Relaxed structures: NiAg2Cu3

Films of NiAg2Cu3 with (100) faces were cut to different thicknesses. Each has the bulk's composition, and bare surfaces. Indices refer to the conventional cell of the ordered crystal (C2/m). The in-plane lattice was held at the bulk's, and all atoms relaxed.

The (100) surface of NiAg2Cu3 (C2/m), 4.0 Å film, relaxed in PBEsol (GPAW):
6
Lattice="7.2835 0 0 0 2.6974 0 0 0 15.6331" pbc="T T F"
Ag 7.28 0 6.363
Cu 3.55 0 6.722
Ni 1.774 1.349 7.817
Cu 5.415 1.349 7.817
Cu 7.281 0 8.911
Ag 3.551 0 9.271

The (100) surface of NiAg2Cu3 (C2/m), 8.0 Å film, relaxed in PBEsol (GPAW):
12
Lattice="7.2835 0 0 0 2.6974 0 0 0 19.6137" pbc="T T F"
Ag 0.118 0 6.387
Cu 3.32 0 6.64
Cu 5.357 1.349 7.46
Ni 1.718 1.349 7.913
Cu 7.007 0 8.993
Ag 3.768 0 9.151
Ag 1.553 1.349 10.462
Cu 5.597 1.349 10.621
Ni 3.603 0 11.701
Cu 7.247 0 12.153
Cu 2.001 1.349 12.974
Ag 5.203 1.349 13.227

The (100) surface of NiAg2Cu3 (C2/m), 11.9 Å film, relaxed in PBEsol (GPAW):
18
Lattice="7.2835 0 0 0 2.6974 0 0 0 23.5942" pbc="T T F"
Ag 0.061 0 6.411
Cu 3.376 0 6.639
Cu 5.381 1.349 7.59
Ni 1.717 1.349 7.869
Ag 3.707 0 9.148
Cu 7.068 0 9.053
Ag 1.663 1.349 10.457
Cu 5.471 1.349 10.519
Ni 3.547 0 11.797
Cu 7.189 0 11.797
Cu 1.624 1.349 13.075
Ag 5.431 1.349 13.137
Ag 3.388 0 14.446
Cu 0.026 0 14.541
Ni 5.378 1.349 15.725
Cu 1.713 1.349 16.004
Cu 3.719 0 16.955
Ag 7.033 0 17.183

The (100) surface of NiAg2Cu3 (C2/m), 15.9 Å film, relaxed in PBEsol (GPAW):
24
Lattice="7.2835 0 0 0 2.6974 0 0 0 27.5748" pbc="T T F"
Ag 0.06 0 6.416
Cu 3.36 0 6.639
Cu 5.375 1.349 7.583
Ni 1.708 1.349 7.882
Ag 3.703 0 9.14
Cu 7.066 0 9.056
Ag 1.667 1.349 10.466
Cu 5.464 1.349 10.52
Ni 3.541 0 11.79
Cu 7.19 0 11.795
Cu 1.636 1.349 13.088
Ag 5.421 1.349 13.124
Ag 3.448 0 14.451
Cu 7.232 0 14.487
Cu 1.678 1.349 15.78
Ni 5.327 1.349 15.784
Cu 3.404 0 17.055
Ag 7.202 0 17.108
Ag 5.165 1.349 18.434
Cu 1.803 1.349 18.519
Ni 7.16 0 19.693
Cu 3.494 0 19.992
Cu 5.509 1.349 20.935
Ag 1.525 1.349 21.159
